Relaxed structures: Ba2MgZn3Ga4

In Ba2MgZn3Ga4, one Zn atom in 9 (5-fold site) was replaced by Co or Au. All runs used one cell of 30 atoms, in which the atoms and the lattice relaxed.

Ba2MgZn3Ga4 (C222), relaxed in r2SCAN:
{"group": "C222", "cell": {"a": 6.385, "b": 6.407, "c": 11.194}, "sites": [["Ba", "4k", 0.25, 0.25, 0.7425], ["Ga", "2c", 0, 0.5, 0.5], ["Ga", "2d", 0, 0, 0.5], ["Ga", "4k", 0.25, 0.25, 0.1369], ["Mg", "2a", 0, 0, 0], ["Zn", "2b", 0, 0.5, 0], ["Zn", "4k", 0.25, 0.25, 0.3752]]}

Ba2MgZn3Ga4 (C222), relaxed in PBEsol:
{"group": "C222", "cell": {"a": 6.317, "b": 6.337, "c": 11.069}, "sites": [["Ba", "4k", 0.25, 0.25, 0.742], ["Ga", "2c", 0, 0.5, 0.5], ["Ga", "2d", 0, 0, 0.5], ["Ga", "4k", 0.25, 0.25, 0.1392], ["Mg", "2a", 0, 0, 0], ["Zn", "2b", 0, 0.5, 0], ["Zn", "4k", 0.25, 0.25, 0.3745]]}

Ba2MgZn3Ga4 (C222), relaxed in HSE06:
{"group": "C222", "cell": {"a": 6.431, "b": 6.448, "c": 11.305}, "sites": [["Ba", "4k", 0.25, 0.25, 0.7432], ["Ga", "2c", 0, 0.5, 0.5], ["Ga", "2d", 0, 0, 0.5], ["Ga", "4k", 0.25, 0.25, 0.1372], ["Mg", "2a", 0, 0, 0], ["Zn", "2b", 0, 0.5, 0], ["Zn", "4k", 0.25, 0.25, 0.3737]]}

Co substituting for Zn (5-fold site) in Ba2MgZn3Ga4 (C222), 1 in 9, relaxed in r2SCAN:
30
Lattice="4.5429 4.5206 0 -9.0887 4.5236 0 0 0 11.0261" pbc="T T T"
Zn -2.29 2.265 0.008
Mg -4.545 4.523 0.018
Zn -6.8 6.78 0.008
Zn -2.273 6.783 0.024
Ga -6.815 4.511 1.51
Ga -2.275 4.534 1.51
Ga 2.271 4.521 1.478
Ba 0 2.261 2.791
Ba -4.573 6.816 2.889
Ba 0.026 6.75 2.889
Zn -6.809 4.519 4.137
Zn -2.281 4.526 4.137
Zn 2.271 4.521 4.177
Ga -4.545 4.523 5.5
Ga -2.273 6.783 5.492
Ga 0.022 0.209 5.606
Ga 2.052 2.24 5.6
Ga -2.053 2.281 5.6
Ga -0.023 4.313 5.606
Zn -4.572 6.815 6.819
Zn 0.025 6.751 6.819
Co 0 2.261 6.886
Ba -6.788 4.501 8.187
Ba -2.301 4.544 8.187
Ba 2.271 4.521 8.172
Ga 0 2.261 9.259
Ga -4.552 6.798 9.524
Ga 0.005 6.767 9.524
Mg 0.009 0.068 11.004
Mg -0.01 4.454 11.004

Co substituting for Zn (5-fold site) in Ba2MgZn3Ga4 (C222), 1 in 9, relaxed in PBEsol:
30
Lattice="4.4876 4.4696 0 -8.985 4.4794 0 0 0 10.9108" pbc="T T T"
Zn -2.259 2.239 0.006
Mg -4.494 4.476 0.013
Zn -6.729 6.713 0.006
Zn -2.25 6.711 0.018
Ga -6.737 4.465 1.517
Ga -2.251 4.487 1.517
Ga 2.242 4.471 1.496
Ba -0.002 2.236 2.775
Ba -4.521 6.74 2.861
Ba 0.02 6.682 2.861
Zn -6.735 4.476 4.091
Zn -2.253 4.476 4.091
Zn 2.242 4.471 4.111
Ga -2.25 6.711 5.444
Ga 0.012 0.179 5.543
Ga -2.059 2.248 5.539
Ga 2.056 2.225 5.539
Ga -0.015 4.293 5.543
Ga -4.494 4.476 5.451
Co -0.002 2.236 6.802
Zn -4.519 6.74 6.764
Zn 0.019 6.682 6.764
Ba -6.72 4.466 8.096
Ba -2.268 4.486 8.096
Ba 2.242 4.471 8.081
Ga -0.002 2.236 9.154
Ga -4.498 6.726 9.395
Ga -0.002 6.696 9.395
Mg 0.004 0.064 10.891
Mg -0.007 4.408 10.891

Co substituting for Zn (5-fold site) in Ba2MgZn3Ga4 (C222), 1 in 9, relaxed in HSE06:
30
Lattice="4.5762 4.5532 0 -9.1606 4.5616 0 0 0 11.0992" pbc="T T T"
Zn -2.3 2.274 0.008
Mg -4.582 4.559 0.015
Zn -6.864 6.843 0.008
Zn -2.294 6.835 0.025
Ga -6.876 4.554 1.514
Ga -2.288 4.563 1.514
Ga 2.287 4.555 1.516
Ba -0.001 2.278 2.812
Ba 0.02 6.804 2.898
Ba -4.607 6.867 2.898
Zn -6.862 4.557 4.149
Zn -2.302 4.561 4.149
Zn 2.287 4.555 4.216
Ga -4.582 4.559 5.536
Ga -2.294 6.835 5.53
Ga 0.035 0.224 5.66
Ga 2.055 2.246 5.653
Ga -2.058 2.31 5.653
Ga -0.037 4.332 5.66
Co -0.001 2.278 6.909
Zn 0.011 6.812 6.881
Zn -4.598 6.859 6.881
Ba 2.287 4.555 8.206
Ba -6.846 4.543 8.256
Ba -2.317 4.575 8.256
Ga -0.001 2.278 9.266
Ga 0.009 6.809 9.583
Ga -4.596 6.862 9.583
Mg -0.008 0.082 11.077
Mg 0.005 4.474 11.077

Au substituting for Zn (5-fold site) in Ba2MgZn3Ga4 (C222), 1 in 9, relaxed in r2SCAN:
30
Lattice="4.5325 4.5283 0 -9.0436 4.5069 0 0 0 11.1972" pbc="T T T"
Mg 0.004 0.017 0.006
Zn -2.263 2.258 0.009
Mg -4.518 4.514 0.003
Mg 0.003 4.504 0.006
Zn -6.774 6.77 0.009
Zn -2.252 6.778 0.002
Ga -6.782 4.529 1.536
Ga -2.255 4.499 1.536
Ga 2.27 4.525 1.523
Ba -4.544 2.264 2.86
Ba 0.004 2.261 2.94
Ba -4.493 6.764 2.86
Zn -6.779 4.514 4.213
Zn -2.258 4.514 4.213
Zn 2.27 4.525 4.154
Ga -2.34 2.227 5.579
Ga -4.518 4.514 5.624
Ga 0.033 4.597 5.58
Ga -6.696 6.801 5.579
Ga -2.252 6.778 5.627
Ga -4.536 8.959 5.58
Au 0.004 2.261 6.904
Zn -4.55 2.277 7.036
Zn -4.486 6.751 7.036
Ba -6.789 4.529 8.321
Ba -2.247 4.499 8.321
Ba 2.27 4.525 8.33
Ga 0.004 2.261 9.622
Ga -4.501 6.777 9.678
Ga -0.003 6.78 9.678

Au substituting for Zn (5-fold site) in Ba2MgZn3Ga4 (C222), 1 in 9, relaxed in PBEsol:
30
Lattice="4.4835 4.4788 0 -8.9543 4.466 0 0 0 11.0783" pbc="T T T"
Mg 0.004 0.022 0.008
Zn -2.237 2.235 0.009
Zn 2.242 2.24 0.009
Mg -4.475 4.47 0.004
Mg 0 4.452 0.008
Zn -2.233 6.71 0.007
Ga -6.715 4.483 1.545
Ga -2.235 4.457 1.545
Ga 2.244 4.477 1.532
Ba -4.457 6.701 2.839
Ba -0.009 6.718 2.839
Ba 0.002 2.237 2.914
Zn 2.244 4.477 4.112
Zn -6.708 4.466 4.154
Zn -2.242 4.474 4.154
Ga -2.307 2.216 5.52
Ga 0.02 4.54 5.518
Ga -6.643 6.725 5.52
Ga -4.486 8.879 5.518
Ga -4.475 4.47 5.558
Ga -2.233 6.71 5.563
Au 0.002 2.237 6.847
Zn -4.504 2.257 6.962
Zn -4.446 6.684 6.962
Ba -6.72 4.483 8.229
Ba -2.23 4.457 8.229
Ba 2.244 4.477 8.234
Ga 0.002 2.237 9.492
Ga -4.462 6.713 9.555
Ga -0.005 6.707 9.555

Au substituting for Zn (5-fold site) in Ba2MgZn3Ga4 (C222), 1 in 9, relaxed in HSE06:
30
Lattice="4.5579 4.5525 0 -9.0972 4.5338 0 0 0 11.3202" pbc="T T T"
Mg 0.01 0.027 0.002
Zn -2.273 2.274 0.006
Mg -4.545 4.54 0.006
Mg -0.004 4.519 0.002
Zn -6.818 6.806 0.006
Zn -2.267 6.816 0.01
Ga 2.282 4.549 1.532
Ga -2.269 4.525 1.562
Ga -6.822 4.555 1.562
Ba -4.523 6.806 2.888
Ba -0.01 6.827 2.888
Ba 0.003 2.273 2.958
Zn -6.82 4.542 4.244
Zn -2.271 4.538 4.244
Zn 2.282 4.549 4.17
Ga -2.338 2.23 5.65
Ga 0.041 4.608 5.65
Ga -6.753 6.85 5.65
Ga -4.574 9.024 5.65
Ga -4.545 4.54 5.688
Ga -2.267 6.816 5.692
Au 0.003 2.273 6.989
Zn -4.57 2.288 7.131
Zn -4.521 6.792 7.131
Ba -2.264 4.529 8.418
Ba 2.282 4.549 8.436
Ba -6.827 4.551 8.418
Ga 0.003 2.273 9.692
Ga -4.531 6.818 9.784
Ga -0.002 6.815 9.784
